Relaxed structures: LiScRhSb

In LiScRhSb, every Sc atom was replaced by Y or La. Each began in the structure of LiScRhSb, and the atoms and the lattice relaxed within its symmetry.

LiScRhSb (F-43m), relaxed in LDA (GPAW):
{"group": "F-43m", "cell": {"a": 6.307}, "sites": [["Li", "4a", 0, 0, 0], ["Rh", "4b", 0, 0, 0.5], ["Sb", "4d", 0.25, 0.25, 0.75], ["Sc", "4c", 0.25, 0.25, 0.25]]}

LiScRhSb (F-43m), relaxed in MS2 (GPAW):
{"group": "F-43m", "cell": {"a": 6.389}, "sites": [["Li", "4a", 0, 0, 0], ["Rh", "4b", 0, 0, 0.5], ["Sb", "4d", 0.25, 0.25, 0.75], ["Sc", "4c", 0.25, 0.25, 0.25]]}

LiScRhSb (F-43m), relaxed in mBEEF (VASP):
{"group": "F-43m", "cell": {"a": 6.38}, "sites": [["Li", "4a", 0, 0, 0], ["Rh", "4b", 0, 0, 0.5], ["Sb", "4d", 0.25, 0.25, 0.75], ["Sc", "4c", 0.25, 0.25, 0.25]]}

LiScRhSb (F-43m), relaxed in optB88-vdW (SIESTA):
{"group": "F-43m", "cell": {"a": 6.469}, "sites": [["Li", "4a", 0, 0, 0], ["Rh", "4b", 0, 0, 0.5], ["Sb", "4d", 0.25, 0.25, 0.75], ["Sc", "4c", 0.25, 0.25, 0.25]]}

LiYRhSb (F-43m), relaxed in LDA (GPAW):
{"group": "F-43m", "cell": {"a": 6.508}, "sites": [["Li", "4a", 0, 0, 0], ["Rh", "4b", 0, 0, 0.5], ["Sb", "4d", 0.25, 0.25, 0.75], ["Y", "4c", 0.25, 0.25, 0.25]]}

LiYRhSb (F-43m), relaxed in MS2 (GPAW):
{"group": "F-43m", "cell": {"a": 6.589}, "sites": [["Li", "4a", 0, 0, 0], ["Rh", "4b", 0, 0, 0.5], ["Sb", "4d", 0.25, 0.25, 0.75], ["Y", "4c", 0.25, 0.25, 0.25]]}

LiYRhSb (F-43m), relaxed in mBEEF (VASP):
{"group": "F-43m", "cell": {"a": 6.58}, "sites": [["Li", "4a", 0, 0, 0], ["Rh", "4b", 0, 0, 0.5], ["Sb", "4d", 0.25, 0.25, 0.75], ["Y", "4c", 0.25, 0.25, 0.25]]}

LiYRhSb (F-43m), relaxed in optB88-vdW (SIESTA):
{"group": "F-43m", "cell": {"a": 6.68}, "sites": [["Li", "4a", 0, 0, 0], ["Rh", "4b", 0, 0, 0.5], ["Sb", "4d", 0.25, 0.25, 0.75], ["Y", "4c", 0.25, 0.25, 0.25]]}

LiLaRhSb (F-43m), relaxed in PBEsol (Quantum ESPRESSO):
{"group": "F-43m", "cell": {"a": 6.772}, "sites": [["La", "4c", 0.25, 0.25, 0.25], ["Li", "4a", 0, 0, 0], ["Rh", "4b", 0, 0, 0.5], ["Sb", "4d", 0.25, 0.25, 0.75]]}

LiLaRhSb (F-43m), relaxed in LDA (GPAW):
{"group": "F-43m", "cell": {"a": 6.727}, "sites": [["La", "4c", 0.25, 0.25, 0.25], ["Li", "4a", 0, 0, 0], ["Rh", "4b", 0, 0, 0.5], ["Sb", "4d", 0.25, 0.25, 0.75]]}

LiLaRhSb (F-43m), relaxed in MS2 (GPAW):
{"group": "F-43m", "cell": {"a": 6.793}, "sites": [["La", "4c", 0.25, 0.25, 0.25], ["Li", "4a", 0, 0, 0], ["Rh", "4b", 0, 0, 0.5], ["Sb", "4d", 0.25, 0.25, 0.75]]}

LiLaRhSb (F-43m), relaxed in mBEEF (VASP):
{"group": "F-43m", "cell": {"a": 6.769}, "sites": [["La", "4c", 0.25, 0.25, 0.25], ["Li", "4a", 0, 0, 0], ["Rh", "4b", 0, 0, 0.5], ["Sb", "4d", 0.25, 0.25, 0.75]]}

LiLaRhSb (F-43m), relaxed in optB88-vdW (SIESTA):
{"group": "F-43m", "cell": {"a": 6.903}, "sites": [["La", "4c", 0.25, 0.25, 0.25], ["Li", "4a", 0, 0, 0], ["Rh", "4b", 0, 0, 0.5], ["Sb", "4d", 0.25, 0.25, 0.75]]}

LiYRhSb (F-43m), held on the lattice of LiScRhSb, relaxed in r2SCAN (VASP):
{"group": "F-43m", "cell": {"a": 6.412}, "sites": [["Li", "4a", 0, 0, 0], ["Rh", "4b", 0, 0, 0.5], ["Sb", "4d", 0.25, 0.25, 0.75], ["Y", "4c", 0.25, 0.25, 0.25]]}

LiYRhSb (F-43m), held on the lattice of LiScRhSb, relaxed in PBEsol (Quantum ESPRESSO):
{"group": "F-43m", "cell": {"a": 6.359}, "sites": [["Li", "4a", 0, 0, 0], ["Rh", "4b", 0, 0, 0.5], ["Sb", "4d", 0.25, 0.25, 0.75], ["Y", "4c", 0.25, 0.25, 0.25]]}

LiYRhSb (F-43m), held on the lattice of LiScRhSb, relaxed in LDA (GPAW):
{"group": "F-43m", "cell": {"a": 6.307}, "sites": [["Li", "4a", 0, 0, 0], ["Rh", "4b", 0, 0, 0.5], ["Sb", "4d", 0.25, 0.25, 0.75], ["Y", "4c", 0.25, 0.25, 0.25]]}

LiYRhSb (F-43m), held on the lattice of LiScRhSb, relaxed in MS2 (GPAW):
{"group": "F-43m", "cell": {"a": 6.389}, "sites": [["Li", "4a", 0, 0, 0], ["Rh", "4b", 0, 0, 0.5], ["Sb", "4d", 0.25, 0.25, 0.75], ["Y", "4c", 0.25, 0.25, 0.25]]}

LiYRhSb (F-43m), held on the lattice of LiScRhSb, relaxed in mBEEF (VASP):
{"group": "F-43m", "cell": {"a": 6.38}, "sites": [["Li", "4a", 0, 0, 0], ["Rh", "4b", 0, 0, 0.5], ["Sb", "4d", 0.25, 0.25, 0.75], ["Y", "4c", 0.25, 0.25, 0.25]]}

LiYRhSb (F-43m), held on the lattice of LiScRhSb, relaxed in optB88-vdW (SIESTA):
{"group": "F-43m", "cell": {"a": 6.469}, "sites": [["Li", "4a", 0, 0, 0], ["Rh", "4b", 0, 0, 0.5], ["Sb", "4d", 0.25, 0.25, 0.75], ["Y", "4c", 0.25, 0.25, 0.25]]}
